Relaxed structures: MgSn2HgSe4

One point defect at a time was put into MgSn2HgSe4: Sn vacancy (site 1 of 2); Mg-on-Sn antisite (site 1 of 2). The perfect cell has 32 atoms. Its lattice was held, and the atoms relaxed.

MgSn2HgSe4 (P2/m), relaxed in SG4 (VASP):
{"group": "P2/m", "cell": {"a": 6.961, "b": 4.068, "c": 7.175, "beta": 110.28}, "sites": [["Hg", "1f", 0, 0.5, 0.5], ["Mg", "1a", 0, 0, 0], ["Se", "2m", 0.2383, 0, 0.7578], ["Se", "2n", 0.2337, 0.5, 0.2297], ["Sn", "1e", 0.5, 0.5, 0], ["Sn", "1g", 0.5, 0, 0.5]]}

A neutral Sn vacancy (site 1 of 2) in MgSn2HgSe4 (P2/m), 32-atom cell, relaxed in r2SCAN (VASP):
{"group": "C2/m", "cell": {"a": 16.394, "b": 8.21, "c": 11.787, "beta": 91.5}, "sites": [["Hg", "2c", 0, 0, 0.5], ["Hg", "2d", 0, 0.5, 0.5], ["Hg", "4i", 0.241, 0.5, 0.9937], ["Mg", "8j", 0.126, 0.2481, 0.2484], ["Se", "4i", 0.0057, 0, 0.2675], ["Se", "4i", 0.0152, 0.5, 0.2405], ["Se", "4i", 0.2356, 0, 0.2529], ["Se", "4i", 0.2462, 0.5, 0.2567], ["Se", "8j", 0.1254, 0.25, 0.007], ["Se", "8j", 0.1278, 0.2579, 0.4868], ["Sn", "2b", 0, 0.5, 0], ["Sn", "4i", 0.2487, 0, 0.4976], ["Sn", "8j", 0.1222, 0.2425, 0.7612]]}

A neutral Sn vacancy (site 1 of 2) in MgSn2HgSe4 (P2/m), 32-atom cell, relaxed in PBEsol (VASP):
{"group": "C2/m", "cell": {"a": 16.224, "b": 8.158, "c": 11.646, "beta": 91.58}, "sites": [["Hg", "2c", 0, 0, 0.5], ["Hg", "2d", 0, 0.5, 0.5], ["Hg", "4i", 0.242, 0.5, 0.9973], ["Mg", "8j", 0.1255, 0.2474, 0.2477], ["Se", "4i", 0.0074, 0, 0.2673], ["Se", "4i", 0.0117, 0.5, 0.2447], ["Se", "4i", 0.2391, 0, 0.2521], ["Se", "4i", 0.2441, 0.5, 0.256], ["Se", "8j", 0.1265, 0.2573, 0.4893], ["Se", "8j", 0.1269, 0.2491, 0.0078], ["Sn", "2b", 0, 0.5, 0], ["Sn", "4i", 0.2487, 0, 0.4981], ["Sn", "8j", 0.123, 0.2449, 0.7584]]}

A neutral Sn vacancy (site 1 of 2) in MgSn2HgSe4 (P2/m), 32-atom cell, relaxed in SG4 (VASP):
{"group": "C2/m", "cell": {"a": 16.164, "b": 8.136, "c": 11.6, "beta": 91.85}, "sites": [["Hg", "2c", 0, 0, 0.5], ["Hg", "2d", 0, 0.5, 0.5], ["Hg", "4i", 0.2409, 0.5, 0.9976], ["Mg", "8j", 0.1255, 0.2475, 0.2476], ["Se", "4i", 0.0074, 0, 0.2665], ["Se", "4i", 0.0114, 0.5, 0.245], ["Se", "4i", 0.2393, 0, 0.2518], ["Se", "4i", 0.2438, 0.5, 0.2561], ["Se", "8j", 0.1262, 0.2479, 0.0079], ["Se", "8j", 0.1265, 0.257, 0.4893], ["Sn", "2b", 0, 0.5, 0], ["Sn", "4i", 0.2485, 0, 0.4979], ["Sn", "8j", 0.1231, 0.2454, 0.7579]]}

A neutral Mg-on-Sn antisite (site 1 of 2) in MgSn2HgSe4 (P2/m), 32-atom cell, relaxed in r2SCAN (VASP):
{"group": "C2/m", "cell": {"a": 16.394, "b": 8.21, "c": 11.787, "beta": 91.5}, "sites": [["Hg", "2c", 0, 0, 0.5], ["Hg", "2d", 0, 0.5, 0.5], ["Hg", "4i", 0.2492, 0, 0.0005], ["Mg", "2a", 0, 0, 0], ["Mg", "8j", 0.1259, 0.2474, 0.2483], ["Se", "4i", 0.0079, 0, 0.2303], ["Se", "4i", 0.0117, 0.5, 0.2441], ["Se", "4i", 0.239, 0, 0.2515], ["Se", "4i", 0.2413, 0.5, 0.25], ["Se", "8j", 0.1202, 0.244, 0.0063], ["Se", "8j", 0.1237, 0.2467, 0.4868], ["Sn", "2b", 0, 0.5, 0], ["Sn", "4i", 0.2492, 0.5, 0.5009], ["Sn", "8j", 0.1218, 0.2461, 0.7577]]}

A neutral Mg-on-Sn antisite (site 1 of 2) in MgSn2HgSe4 (P2/m), 32-atom cell, relaxed in PBEsol (VASP):
{"group": "C2/m", "cell": {"a": 16.224, "b": 8.158, "c": 11.646, "beta": 91.58}, "sites": [["Hg", "2c", 0, 0, 0.5], ["Hg", "2d", 0, 0.5, 0.5], ["Hg", "4i", 0.2497, 0.5, 0.0002], ["Mg", "2a", 0, 0, 0], ["Mg", "8j", 0.1253, 0.2472, 0.2478], ["Se", "4i", 0.0082, 0, 0.2341], ["Se", "4i", 0.0103, 0.5, 0.2471], ["Se", "4i", 0.2409, 0, 0.251], ["Se", "4i", 0.241, 0.5, 0.2505], ["Se", "8j", 0.1216, 0.2437, 0.0075], ["Se", "8j", 0.1235, 0.2464, 0.4893], ["Sn", "2b", 0, 0.5, 0], ["Sn", "4i", 0.2487, 0.5, 0.5004], ["Sn", "8j", 0.1228, 0.2471, 0.7549]]}

A neutral Mg-on-Sn antisite (site 1 of 2) in MgSn2HgSe4 (P2/m), 32-atom cell, relaxed in SG4 (VASP):
{"group": "C2/m", "cell": {"a": 16.164, "b": 8.136, "c": 11.6, "beta": 91.85}, "sites": [["Hg", "2c", 0, 0, 0.5], ["Hg", "2d", 0, 0.5, 0.5], ["Hg", "4i", 0.2493, 0.5, 0.0003], ["Mg", "2a", 0, 0, 0], ["Mg", "8j", 0.1251, 0.2472, 0.2478], ["Se", "4i", 0.0083, 0, 0.2348], ["Se", "4i", 0.0101, 0.5, 0.2473], ["Se", "4i", 0.2409, 0.5, 0.2506], ["Se", "4i", 0.2412, 0, 0.2512], ["Se", "8j", 0.1215, 0.2436, 0.0079], ["Se", "8j", 0.1237, 0.2464, 0.4894], ["Sn", "2b", 0, 0.5, 0], ["Sn", "4i", 0.2486, 0.5, 0.5003], ["Sn", "8j", 0.123, 0.2472, 0.7546]]}
